Crystal record: TaW2MoP4 (Cm)

The starting structure is that of MoP (P-6m2), with 1/2 of the Mo replaced by W and 1/4 of the Mo replaced by Ta in one ordered arrangement.

How was it computed?
Structure relaxed by PBEsol in the program VASP. Relaxed separately: the machine-learned potential PET-OMAD-S.

Computing times, on virtual CPUs of a shared server
Method | k-points | One run
PBEsol (VASP) | 11×11×11 | 3.5 min on 8 CPUs
PET-OMAD-S | n/a | under 1 s on 1 CPU
One run is the wall time to compute the 8-atom cell from scratch, at fixed geometry with those k-points, plus any analysis of its bands, orbitals and charges, which differs between methods.

The density of states is a broadened average over interpolated bands, and can be 20% or more from the value at the Fermi level itself. The formation energy's elemental references include orthorhombic P.

Where are the atoms?
{"space_group": "Cm (No. 8)", "abc_angstrom": [14.043, 3.221, 5.603], "angles": [90, 113.51, 90], "sites": [["P", "2a", 0.623, 0, 0.9542], ["P", "2a", 0.1238, 0, 0.4588], ["P", "2a", 0.3758, 0, 0.7119], ["P", "2a", 0.8774, 0, 0.2075], ["Mo", "2a", 0, 0, 0.9997], ["Ta", "2a", 0.2499, 0, 0.2504], ["W", "2a", 0.4999, 0, 0.5005], ["W", "2a", 0.7503, 0, 0.7504]]}

What does the calculation predict?
Formation energy (eV/atom): PBEsol gives −0.679, PET-OMAD-S gives −0.687
Volume per atom (Å³): PBEsol gives 14.52, PET-OMAD-S gives 14.48
Bulk modulus (GPa): PET-OMAD-S gives 224
Density of states at E_F (states/eV per atom): PBEsol gives 0.43

It has no band gap in PBEsol, and the states at the Fermi level are mainly W d, Mo d and Ta d.

What is known of its stability?
At 0 K, PET-OMAD-S finds no imaginary vibration in a supercell of 64 atoms.